Relaxed structures: W3MoS2Te6

One point defect at a time was put into W3MoS2Te6: S vacancy; W vacancy (site 3 of 3). The perfect cell has 24 atoms. Its lattice was held, and the atoms relaxed.

W3MoS2Te6 (Pmm2), relaxed in rVV10 (VASP):
{"group": "Pmm2", "cell": {"a": 3.5, "b": 14.017, "c": 6.068}, "sites": [["Mo", "1c", 0.5, 0, 0.8563], ["S", "2h", 0.5, 0.1097, 0.1722], ["Te", "2g", 0, 0.1294, 0.6664], ["Te", "2g", 0, 0.3652, 0.3297], ["Te", "2h", 0.5, 0.3671, 0.8321], ["W", "1a", 0, 0, 0.3147], ["W", "1b", 0, 0.5, 0.6615], ["W", "1d", 0.5, 0.5, 0.1669]]}

A neutral S vacancy in W3MoS2Te6 (Pmm2), 24-atom cell, relaxed in r2SCAN+rVV10 (our DFT code):
23
Lattice="6.8774 0 0 -3.4387 0 -5.9616 0 13.9661 0" pbc="T T T"
W -1.719 6.977 -4.979
W 1.719 6.979 -4.98
S 1.719 12.472 -4.955
S -1.719 1.506 -4.9
S 1.719 1.525 -4.901
W 0 0.021 -4.102
W 3.439 0.021 -4.102
Te 0 5.127 -4.004
Te 3.438 5.127 -4.004
Te 0 8.827 -4.005
Te 3.439 8.827 -4.005
Te 0.036 1.778 -1.98
Te 3.403 1.778 -1.98
W -0.001 6.978 -2.025
W 3.44 6.978 -2.025
Te -0.007 12.194 -1.984
Te 3.446 12.194 -1.984
Te 5.158 5.149 -1.013
Te 1.719 5.15 -1.012
Te 1.719 8.804 -1.013
Te 5.158 8.808 -1.013
Mo 5.158 0.016 -0.867
Mo 1.719 13.957 -0.771

A neutral S vacancy in W3MoS2Te6 (Pmm2), 24-atom cell, relaxed in rVV10 (VASP):
23
Lattice="7.0005 0 0 -3.5002 0 -6.0682 0 14.017 0" pbc="T T T"
W -1.75 6.994 -5.062
W 1.75 6.995 -5.063
S -1.75 1.534 -4.981
S 1.75 1.559 -4.992
S 1.75 12.497 -5.044
W 0.012 0.033 -4.196
W 3.488 0.033 -4.196
Te 0 5.104 -4.075
Te 3.5 5.104 -4.075
Te 0 8.885 -4.075
Te 3.501 8.885 -4.075
W -0.001 6.995 -2.063
W 3.502 6.995 -2.063
Te 0.033 1.807 -2.018
Te 3.467 1.807 -2.018
Te -0.006 12.229 -2.025
Te 3.506 12.229 -2.025
Te 1.75 5.134 -1.026
Te 5.25 5.133 -1.028
Te 1.75 8.857 -1.028
Te 5.25 8.86 -1.028
Mo 5.25 0.024 -0.867
Mo 1.75 14.013 -0.772

A neutral W vacancy (site 3 of 3) in W3MoS2Te6 (Pmm2), 24-atom cell, relaxed in r2SCAN+rVV10 (our DFT code):
{"group": "Amm2", "cell": {"a": 13.966, "b": 6.877, "c": 11.923}, "sites": [["Mo", "4d", 0, 0.2493, 0.063], ["S", "8f", 0.1081, 0.2499, 0.4045], ["Te", "4c", 0.1277, 0, 0.6564], ["Te", "4c", 0.1283, 0, 0.1578], ["Te", "4c", 0.346, 0, 0.8451], ["Te", "4c", 0.3765, 0, 0.3491], ["Te", "8f", 0.3792, 0.2482, 0.5933], ["W", "2a", 0, 0, 0.3324], ["W", "2a", 0, 0, 0.8321], ["W", "2b", 0.5, 0, 0.7058], ["W", "4e", 0.5, 0.2089, 0.9132]]}

A neutral W vacancy (site 3 of 3) in W3MoS2Te6 (Pmm2), 24-atom cell, relaxed in rVV10 (VASP):
{"group": "Amm2", "cell": {"a": 14.017, "b": 7.0, "c": 12.136}, "sites": [["Mo", "4d", 0, 0.2491, 0.062], ["S", "8f", 0.1094, 0.25, 0.404], ["Te", "4c", 0.1293, 0, 0.6556], ["Te", "4c", 0.13, 0, 0.1573], ["Te", "4c", 0.343, 0, 0.846], ["Te", "4c", 0.3744, 0, 0.3493], ["Te", "8f", 0.3775, 0.2486, 0.594], ["W", "2a", 0, 0, 0.3326], ["W", "2a", 0, 0, 0.8322], ["W", "2b", 0.5, 0, 0.7067], ["W", "4e", 0.5, 0.2086, 0.9135]]}
